Crystal record: TiNi3Si2 (C2/m)

This crystal was derived from ZrNi3Si2 (C2/m) by replacing Zr by Ti.

How was it computed?
Our DFT code relaxed the cell in r2SCAN, with our DFT code's soft PAW datasets, plane waves to 500 eV, Gaussian smearing of 0.1 eV. A copy was also relaxed with the hybrid HSE06 (our DFT code) and PBEsol (our DFT code).

Computing times, on virtual CPUs of a shared AMD EPYC server
Method | k-points | One run
r2SCAN (our DFT code) | 8×8×4 | 2.1 min on 2 CPUs
r2SCAN (VASP) | 8×8×4 | not given
PBEsol (our DFT code) | 8×8×4 | 2.2 min on 1 CPU
r2SCAN (our DFT code, second run) | 8×8×4 | 85 s on 2 CPUs
HISS (our DFT code) | 8×8×4 | 98 s on 16 CPUs
HSE06 (our DFT code) | 8×8×4 | 76 s on 16 CPUs
One run is the wall time to compute the 18-atom cell from scratch, at fixed geometry with those k-points, plus any analysis of its bands, orbitals and charges, which differs between methods.

The properties listed below are for a state with no moment on Ni. HSE06 tends to make a metal's bands too wide and its moments too large, so a GGA is often nearer to measurement. The density of states is a broadened average over interpolated bands, and can be 20% or more from the value at the Fermi level itself.

Where are the atoms?
The crystal is monoclinic (C2/m). Its primitive cell in fractional coordinates:
a, b, c = 3.591, 7.66, 8.765 Å; α, β, γ = 108.49°, 90°, 103.55°
Si 0.8015 0.6031 0.8653
Si 0.1985 0.3969 0.1347
Si 0.6378 0.2756 0.4585
Si 0.3622 0.7244 0.5415
Si 0.5417 0.0835 0.7896
Si 0.4583 0.9165 0.2104
Ni 0.5 0 0.5
Ni 0.9605 0.921 0.6634
Ni 0.0395 0.079 0.3366
Ni 0.7858 0.5716 0.6065
Ni 0.2142 0.4284 0.3935
Ni 0.6846 0.3692 0.971
Ni 0.3154 0.6308 0.029
Ni 0.6137 0.2274 0.191
Ni 0.3863 0.7726 0.809
Ti 0 0 0
Ti 0.8497 0.6994 0.3064
Ti 0.1503 0.3006 0.6936

What is known of its stability?
At 0 K, the machine-learned potential PET-OMat-S finds no imaginary vibration in a supercell of 36 atoms.

What does the calculation predict?
Formation energy (eV/atom): r2SCAN gives −0.625, HSE06 gives −0.634, PBEsol gives −0.683
Volume per atom (Å³): r2SCAN gives 12.31, HSE06 gives 12.21, PBEsol gives 12.21
Density of states within 0.4 eV of E_F (states/eV per atom): r2SCAN gives 0.61, HSE06 gives 0.41, PBEsol gives 0.65

It has no band gap in r2SCAN, and the states at the Fermi level are mainly Ni d and Ti d. It has none in HISS or HSE06 either.